Relaxed structures: Pb2Mg3S4Se

In Pb2Mg3S4Se, every Pb atom was replaced by Zn, Sn or Hg. Each began in the structure of Pb2Mg3S4Se, and the atoms and the lattice relaxed within its symmetry.

Zn2Mg3S4Se (R3m), relaxed in PBEsol (VASP):
{"group": "R3m", "cell": {"a": 3.936, "c": 48.704}, "sites": [["Mg", "3a", 0, 0, 0.1985], ["Mg", "3a", 0, 0, 0.5996], ["Mg", "3a", 0, 0, 0.7975], ["S", "3a", 0, 0, 0.1484], ["S", "3a", 0, 0, 0.3517], ["S", "3a", 0, 0, 0.5495], ["S", "3a", 0, 0, 0.7473], ["Se", "3a", 0, 0, 0.9541], ["Zn", "3a", 0, 0, 0.0041], ["Zn", "3a", 0, 0, 0.3993]]}

Sn2Mg3S4Se (R3m), unstable to distortion according to a learned potential, relaxed in PBEsol (VASP):
{"group": "R3m", "cell": {"a": 4.043, "c": 55.949}, "sites": [["Mg", "3a", 0, 0, 0.1919], ["Mg", "3a", 0, 0, 0.4108], ["Mg", "3a", 0, 0, 0.8014], ["S", "3a", 0, 0, 0.2365], ["S", "3a", 0, 0, 0.4553], ["S", "3a", 0, 0, 0.6474], ["S", "3a", 0, 0, 0.8459], ["Se", "3a", 0, 0, 0.0604], ["Sn", "3a", 0, 0, 0.0057], ["Sn", "3a", 0, 0, 0.5948]]}

Hg2Mg3S4Se (R3m), relaxed in r2SCAN (VASP):
{"group": "R3m", "cell": {"a": 4.122, "c": 50.31}, "sites": [["Hg", "3a", 0, 0, 0.4023], ["Hg", "3a", 0, 0, 0.9998], ["Mg", "3a", 0, 0, 0.1991], ["Mg", "3a", 0, 0, 0.596], ["Mg", "3a", 0, 0, 0.8025], ["S", "3a", 0, 0, 0.1505], ["S", "3a", 0, 0, 0.3516], ["S", "3a", 0, 0, 0.5473], ["S", "3a", 0, 0, 0.754], ["Se", "3a", 0, 0, 0.9468]]}

Hg2Mg3S4Se (R3m), relaxed in PBEsol (VASP):
{"group": "R3m", "cell": {"a": 4.112, "c": 49.998}, "sites": [["Hg", "3a", 0, 0, 0.5976], ["Hg", "3a", 0, 0, 0.9997], ["Mg", "3a", 0, 0, 0.1977], ["Mg", "3a", 0, 0, 0.4038], ["Mg", "3a", 0, 0, 0.8009], ["S", "3a", 0, 0, 0.2466], ["S", "3a", 0, 0, 0.4528], ["S", "3a", 0, 0, 0.6484], ["S", "3a", 0, 0, 0.8498], ["Se", "3a", 0, 0, 0.0527]]}

Hg2Mg3S4Se (R3m), held on the lattice of Pb2Mg3S4Se, relaxed in r2SCAN (VASP):
{"group": "R3m", "cell": {"a": 4.123, "c": 56.237}, "sites": [["Hg", "3a", 0, 0, 0.001], ["Hg", "3a", 0, 0, 0.599], ["Mg", "3a", 0, 0, 0.1983], ["Mg", "3a", 0, 0, 0.4043], ["Mg", "3a", 0, 0, 0.8014], ["S", "3a", 0, 0, 0.2457], ["S", "3a", 0, 0, 0.4517], ["S", "3a", 0, 0, 0.6478], ["S", "3a", 0, 0, 0.8486], ["Se", "3a", 0, 0, 0.0522]]}

Hg2Mg3S4Se (R3m), held on the lattice of Pb2Mg3S4Se, relaxed in PBEsol (VASP):
{"group": "R3m", "cell": {"a": 4.115, "c": 55.718}, "sites": [["Hg", "3a", 0, 0, 0.0004], ["Hg", "3a", 0, 0, 0.5994], ["Mg", "3a", 0, 0, 0.1989], ["Mg", "3a", 0, 0, 0.4038], ["Mg", "3a", 0, 0, 0.8014], ["S", "3a", 0, 0, 0.2467], ["S", "3a", 0, 0, 0.4515], ["S", "3a", 0, 0, 0.6478], ["S", "3a", 0, 0, 0.849], ["Se", "3a", 0, 0, 0.0511]]}
